Relaxed structures: GaPO4

Hydrostatic pressure was applied to GaPO4. The atoms and the lattice relaxed at each pressure.

GaPO4 (P3121), relaxed in AM05 (ABINIT):
{"group": "P3_121", "cell": {"a": 4.995, "c": 11.206}, "sites": [["Ga", "3a", 0, 0.4609, "2/3"], ["O", "6c", 0.0982, 0.6899, 0.2727], ["O", "6c", 0.1454, 0.7331, 0.7921], ["P", "3b", 0, 0.4622, "1/6"]]}

GaPO4 (P3121), relaxed in PBE (CP2K):
{"group": "P3_121", "cell": {"a": 4.982, "c": 11.261}, "sites": [["Ga", "3a", 0, 0.4584, "2/3"], ["O", "6c", 0.0884, 0.6826, 0.2743], ["O", "6c", 0.1383, 0.7277, 0.7955], ["P", "3b", 0, 0.4593, "1/6"]]}

GaPO4 (P3121), at 4 GPa, relaxed in LDA (VASP):
{"group": "P3_121", "cell": {"a": 4.662, "c": 10.816}, "sites": [["Ga", "3a", 0, 0.4421, "2/3"], ["O", "6c", 0.0593, 0.6554, 0.2802], ["O", "6c", 0.0934, 0.7064, 0.8018], ["P", "3b", 0, 0.4352, "1/6"]]}

GaPO4 (P3121), at 4 GPa, relaxed in PBE (CP2K):
{"group": "P3_121", "cell": {"a": 4.811, "c": 11.08}, "sites": [["Ga", "3a", 0, 0.4492, "2/3"], ["O", "6c", 0.0671, 0.6654, 0.2782], ["O", "6c", 0.1119, 0.7139, 0.8009], ["P", "3b", 0, 0.4464, "1/6"]]}

GaPO4 (P3121), at 8 GPa, relaxed in LDA (VASP):
{"group": "P3_121", "cell": {"a": 4.539, "c": 10.71}, "sites": [["Ga", "3a", 0, 0.4353, "2/3"], ["O", "6c", 0.0444, 0.6427, 0.2816], ["O", "6c", 0.071, 0.6986, 0.804], ["P", "3b", 0, 0.4235, "1/6"]]}

GaPO4 (P3121), at 8 GPa, relaxed in PBE (CP2K):
{"group": "P3_121", "cell": {"a": 4.681, "c": 10.961}, "sites": [["Ga", "3a", 0, 0.4421, "2/3"], ["O", "6c", 0.0518, 0.6526, 0.2801], ["O", "6c", 0.0903, 0.7053, 0.8036], ["P", "3b", 0, 0.4352, "1/6"]]}

GaPO4 (P3121), at 16 GPa, relaxed in LDA (VASP):
{"group": "P3_121", "cell": {"a": 4.375, "c": 10.522}, "sites": [["Ga", "3a", 0, 0.4247, "2/3"], ["O", "6c", 0.023, 0.6245, 0.2831], ["O", "6c", 0.0373, 0.69, 0.8058], ["P", "3b", 0, 0.4051, "1/6"]]}

GaPO4 (P3121), at 16 GPa, relaxed in AM05 (ABINIT):
{"group": "P3_121", "cell": {"a": 4.453, "c": 10.678}, "sites": [["Ga", "3a", 0, 0.4309, "2/3"], ["O", "6c", 0.03, 0.6327, 0.2824], ["O", "6c", 0.0512, 0.6933, 0.8058], ["P", "3b", 0, 0.4142, "1/6"]]}

GaPO4 (P3121), at 16 GPa, relaxed in r2SCAN (VASP):
{"group": "P3_121", "cell": {"a": 4.441, "c": 10.647}, "sites": [["Ga", "3a", 0, 0.4305, "2/3"], ["O", "6c", 0.0318, 0.6307, 0.2814], ["O", "6c", 0.0518, 0.6947, 0.8058], ["P", "3b", 0, 0.412, "1/6"]]}

GaPO4 (P3121), at 16 GPa, relaxed in PBE (CP2K):
{"group": "P3_121", "cell": {"a": 4.495, "c": 10.775}, "sites": [["Ga", "3a", 0, 0.4318, "2/3"], ["O", "6c", 0.0297, 0.6338, 0.2818], ["O", "6c", 0.056, 0.6953, 0.8062], ["P", "3b", 0, 0.417, "1/6"]]}
